RbSc5Te7Se (Cm)

This crystal was modelled from RbSc5Te8 (C2/m) by replacing 12.5% of the Te by Se in an ordered pattern.

Method
We optimised the atoms and lattice with plane-wave r2SCAN in VASP, keeping the symmetry. We then ran the hybrid HSE06 (VASP) on the result.

Computing times, on virtual CPUs of a shared Intel Xeon server
Method | k-points | One run
r2SCAN (VASP) | 6×3×6 | 4.5 min on 8 CPUs
M06-HF (VASP) | 3×2×3 | 28 min on 16 CPUs
HSE06 (VASP) | 3×2×3 | 13 min on 16 CPUs
One run is the wall time to compute the 14-atom cell from scratch, at fixed geometry with those k-points, plus any analysis of its bands, orbitals and charges, which differs between methods.

Spin-orbit coupling is left out of the properties listed below, though the crystal holds Te.

Structure
The crystal is monoclinic (Cm). Its primitive cell in POSCAR format:
RbSc5Te7Se
1.0
0 4.1594 0
-2.7229 0 10.0507
10.5909 -2.0797 -0.2844
Sc Rb Se Te
5 1 1 7
Direct
0.5069 0.5097 0.0138
0.1561 0.4755 0.3123
0.8469 0.5289 0.6938
0.1988 0.836 0.3976
0.7919 0.1565 0.5838
0.9949 0.0069 0.9899
0.0802 0.6424 0.1605
0.9255 0.3439 0.851
0.2618 0.3431 0.5236
0.7403 0.6616 0.4805
0.3326 0.007 0.6652
0.6579 0.9854 0.3158
0.4238 0.6916 0.8477
0.5823 0.3117 0.1645

Properties
Property | Method and value
Band gap (eV) | r2SCAN gives 0.75, HSE06 gives 1.18
Formation energy (eV/atom) | r2SCAN gives −1.546
Volume per atom (Å³) | r2SCAN gives 31.40
Harmonic-mean hole mass (m_e) | r2SCAN gives 0.27

In r2SCAN the gap is indirect; the valence edge is mainly Te p; the conduction edge is mainly Sc d. M06-HF typically makes a semiconductor's gap 4.5 eV too wide. The hybrid M06-HF in the program VASP disagrees on the band gap, giving 5.93 eV. PBEsol in the program VASP disagrees on the band gap, giving 0.19 eV. mBJ in the program VASP has no result, as it failed a test of convergence.

Stability
At 0 K, the machine-learned potential PET-OMat-S finds no imaginary vibration in a supercell of 56 atoms. Its r2SCAN energy of mixing from RbSc5Te8 and RbSc5Se8 in the C2/m structure is −4 meV/atom.